Computed properties of RuFeNiGe (F-43m)

RuFeNiGe was built from RuFeNiSi (F-43m; itself made from Co2FeSi by substitution) by replacing Si by Ge.

How was it computed?
PBE: plane-wave DFT (Quantum ESPRESSO), gave the structure
PET-OMat-S: machine-learned potential, relaxed for itself
PBEsol: plane-wave DFT (GPAW), relaxed for itself

Computing times, on virtual CPUs of a shared server
Method | k-points | One run
PBE (Quantum ESPRESSO) | 11×11×11 | 2.2 min on 6 CPUs
PBEsol (GPAW) | 11×11×11 | not given
PET-OMat-S | n/a | under 1 s on 1 CPU
One run is the wall time to compute the 4-atom cell from scratch, at fixed geometry with those k-points, plus any analysis of its bands, orbitals and charges, which differs between methods.

A machine-learned potential finds that this structure, once disturbed, distorts and gains at least 29 meV per atom. The density of states is a broadened average over interpolated bands, and can be 20% or more from the value at the Fermi level itself. The Fermi velocity is from interpolated bands, which at times puts it 10 to 20% too low. The spins were started parallel, and another order may lie lower.

What does the calculation predict?
Property | Method and value
Formation energy (eV/atom) | PBE gives −0.102, PET-OMat-S gives −0.083, PBEsol gives −0.100
Spin moment per atom (μB) | PBE gives 0.86, PBEsol gives 0.84
Volume per atom (Å³) | PBE gives 12.83, PET-OMat-S gives 12.81, PBEsol gives 12.35
Density of states at E_F (states/eV per atom) | PBE gives 1.13, PBEsol gives 1.16
Mean Fermi velocity (10⁵ m/s) | PBE gives 1.9, PBEsol gives 2.0

It has no band gap in PBE, and the states at the Fermi level are mainly Fe d, Ni d and Ru d.

What is known of its stability?
At 0 K, PET-OMat-S finds it unstable against strain.

Where are the atoms?
Cubic, F-43m (No. 216), with a = 5.900 Å
Ge 4b (0, 0, 1/2)
Fe 4a (0, 0, 0)
Ni 4c (1/4, 1/4, 1/4)
Ru 4d (1/4, 1/4, 3/4)